Relaxed structures: MgBe2Zn2S5

In MgBe2Zn2S5, one Zn atom in 6 (site 2 of 2) was replaced by Al or Ga. All runs used one cell of 30 atoms, in which the atoms and the lattice relaxed.

Al substituting for Zn (site 2 of 2) in MgBe2Zn2S5 (R3m), 1 in 6, spin-polarized, relaxed in r2SCAN:
30
Lattice="-5.5331 -3.1945 0.0748 5.5332 -3.1948 -0.0374 1.6886 0.9749 15.3195" pbc="T T T"
Be 1.84 -3.236 0.142
Be 5.495 -3.178 0.105
Be -1.922 -3.239 0.191
S 1.813 -3.205 2.216
S -0.025 -0.022 2.216
S -1.865 -3.207 2.259
Be -0.021 -4.273 2.896
Be 3.667 -4.271 2.858
Be 1.827 -1.075 2.858
S 3.672 -4.266 4.94
S 1.838 -1.069 4.941
S -0.014 -4.271 4.978
Mg 1.839 -5.326 5.992
Mg -0.002 -2.131 5.971
Mg 3.685 -2.134 5.955
S 1.781 -5.352 8.444
S -0.066 -2.168 8.418
S 3.633 -2.171 8.407
Zn -1.896 -3.224 9.311
Zn 1.787 -3.21 9.277
Zn -0.042 -0.042 9.277
S 1.672 -3.249 11.649
S -0.133 -0.122 11.649
S -2.04 -3.307 11.68
Al 1.696 -1.151 12.504
Zn -0.163 -4.358 12.588
Zn 3.522 -4.351 12.551
S 1.639 -1.183 14.78
S -0.198 -4.372 14.877
S -2.041 -1.181 14.877

Al substituting for Zn (site 2 of 2) in MgBe2Zn2S5 (R3m), 1 in 6, spin-polarized, relaxed in PBEsol:
30
Lattice="-5.4994 -3.1751 0.0201 5.4991 -3.1746 -0.0101 1.7914 1.0343 15.283" pbc="T T T"
Be -0.011 -6.32 0.146
Be 1.853 -3.199 0.136
Be -1.879 -3.201 0.152
S -1.837 -3.177 2.216
S 1.821 -3.176 2.203
S -0.007 -0.01 2.203
Be -0.007 -4.236 2.847
Be -1.839 -1.063 2.847
Be 1.828 -1.061 2.833
S -0.007 -4.237 4.92
S -1.84 -1.062 4.92
S 1.834 -1.057 4.907
Mg 1.827 -5.292 5.963
Mg 0.003 -2.115 5.952
Mg 3.663 -2.121 5.953
S 1.815 -5.294 8.415
S -0.026 -2.131 8.403
S 3.655 -2.131 8.405
Zn -1.856 -3.188 9.266
Zn 1.814 -3.17 9.253
Zn -0.005 -0.018 9.253
S -1.893 -3.209 11.617
S 1.788 -3.169 11.607
S -0.017 -0.042 11.607
Zn -0.039 -4.262 12.538
Zn 3.621 -4.252 12.528
Al 1.801 -1.077 12.48
S -0.054 -4.263 14.813
S -1.886 -1.09 14.813
S 1.776 -1.091 14.76

Ga substituting for Zn (site 2 of 2) in MgBe2Zn2S5 (R3m), 1 in 6, spin-polarized, relaxed in r2SCAN:
30
Lattice="-5.5409 -3.199 -0.0122 5.5447 -3.2055 0.0061 1.8724 1.081 15.5033" pbc="T T T"
Be -1.826 -3.19 0.181
Be 1.869 -3.193 0.19
Be 5.564 -3.194 0.196
S -1.851 -3.204 2.275
S 1.883 -3.209 2.283
S 5.557 -3.174 2.289
Be 0.016 -4.263 2.926
Be 3.71 -4.264 2.932
Be 1.861 -1.061 2.925
S 0.012 -4.258 5.02
S -1.832 -1.064 5.02
S 1.85 -1.068 5.014
Mg -3.687 -2.135 6.014
Mg 0.01 -2.13 6.043
Mg 3.698 -2.13 6.026
S -3.685 -2.148 8.455
S 0.015 -2.127 8.481
S 3.687 -2.121 8.467
Zn 1.857 -3.224 9.34
Zn 5.53 -3.189 9.346
Zn -1.832 -3.193 9.359
S 1.864 -3.259 11.652
S -1.806 -3.178 11.678
S 5.504 -3.165 11.658
Zn 0.015 -4.262 12.631
Zn -1.834 -1.059 12.631
Ga 1.834 -1.077 12.66
S 0.045 -4.246 14.97
S 3.74 -4.247 14.976
S 1.899 -1.039 15.202

Ga substituting for Zn (site 2 of 2) in MgBe2Zn2S5 (R3m), 1 in 6, spin-polarized, relaxed in PBEsol:
30
Lattice="-5.5081 -3.1801 -0.0048 5.5096 -3.1827 0.0024 1.8461 1.0658 15.4255" pbc="T T T"
Be -1.837 -3.182 0.174
Be 1.853 -3.184 0.177
Be 5.516 -3.168 0.179
S -1.847 -3.188 2.257
S 1.859 -3.191 2.26
S 5.513 -3.159 2.262
Be 0.005 -4.236 2.894
Be -1.829 -1.059 2.894
Be 1.837 -1.061 2.886
S 0.004 -4.234 4.975
S -1.828 -1.061 4.975
S 1.833 -1.063 4.961
Mg -3.67 -2.126 5.997
Mg 0.007 -2.117 6.019
Mg 3.669 -2.117 6.001
S -3.668 -2.137 8.437
S 3.66 -2.11 8.442
S 0.016 -2.112 8.456
Zn -1.821 -3.173 9.322
Zn 1.842 -3.203 9.316
Zn 5.494 -3.168 9.319
S -1.791 -3.155 11.628
S 1.845 -3.233 11.62
S 5.469 -3.15 11.622
Zn 0.007 -4.237 12.582
Zn -1.829 -1.057 12.582
Ga 1.833 -1.063 12.619
S 0.017 -4.232 14.907
S -1.82 -1.051 14.907
S 1.856 -1.05 15.107
